NiPtOCl2 (C2/c)

NiPtOCl2 was derived from Pd2OCl2 (I41/amd) by replacing 50% of the Pd by Pt in an ordered pattern, then replacing Pd by Ni.

How was it computed?
r2SCAN: meta-GGA DFT (VASP), gave the structure
HSE06: hybrid DFT (VASP), at the r2SCAN geometry
PBEsol: plane-wave DFT (GPAW), relaxed for itself

Computing times, on virtual CPUs of a shared Intel Xeon server
Method | k-points | One run
r2SCAN (VASP) | 6×6×7 | not given
r2SCAN (GPAW) | 6×6×7 | 45 min on 8 CPUs
PBEsol (GPAW) | 6×6×7 | 12 min on 8 CPUs
TM (VASP) | 6×6×7 | not given
revTPSS (VASP) | 6×6×7 | not given
HSE06 (VASP) | 3×3×4 | not given
PBEsol+DMFT (w2dynamics) | 6×6×6 | not given
One run is the wall time to compute the 10-atom cell from scratch, at fixed geometry with those k-points, plus any analysis of its bands, orbitals and charges, which differs between methods. DMFT's k-points and times are for primitive cells, which can have fewer atoms, and one run covers its bands and all the iterations of its loop.

The properties listed below are for a state with no moment on Ni. Spin-orbit coupling is left out of the properties listed below, though the crystal holds Pt.

What does the calculation predict?
Method | Band gap (eV) | Formation energy (eV/atom) | Volume per atom (Å³)
r2SCAN | 0.71 | −0.635 | 18.45
HSE06 | 2.58 | n/a | n/a
PBEsol | 0.34 | −0.471 | 18.05

In r2SCAN the gap is indirect; the valence edge is mainly Ni d, Cl p and Pt d; the conduction edge is mainly Ni d. In GPAW, r2SCAN gives a band gap of 0.81 eV. The machine-learned potential MACE-MPA-0 disagrees on the volume per atom, giving 21.42 Å³. Dynamical mean-field theory (PBEsol+DMFT in w2dynamics; U = 8.9 eV and J = 0.93 eV on Ni d; a static U of 4 eV on Cl p and 8 eV on O p) describes the paramagnet at 600 K. Such results depend on U and J, and a gap is typically 0.6 eV off. The paramagnet is an insulator, whose states are 3% Ni d just below the gap and 2% just above. It has a gap of about 1.5 eV and unscreened d moments of up to 1.8 μB.

What is known of its stability?
At 0 K, local-orbital PBEsol in the program SIESTA finds no imaginary vibration at the zone centre.

Where are the atoms?
The crystal is monoclinic (C2/c). Its primitive cell in fractional coordinates:
a, b, c = 6.543, 6.543, 6.215 Å; α, β, γ = 121.42°, 121.42°, 87.2°
O 0.2572 0.7428 0.5
O 0.4928 0.5072 0
Cl 0.7717 0.7979 0.9779
Cl 0.9783 0.4521 0.5221
Cl 0.5479 0.0217 0.4779
Cl 0.2021 0.2283 0.0221
Ni 0.375 0.625 0.75
Ni 0.375 0.625 0.25
Pt 0.375 0.125 0.75
Pt 0.875 0.625 0.25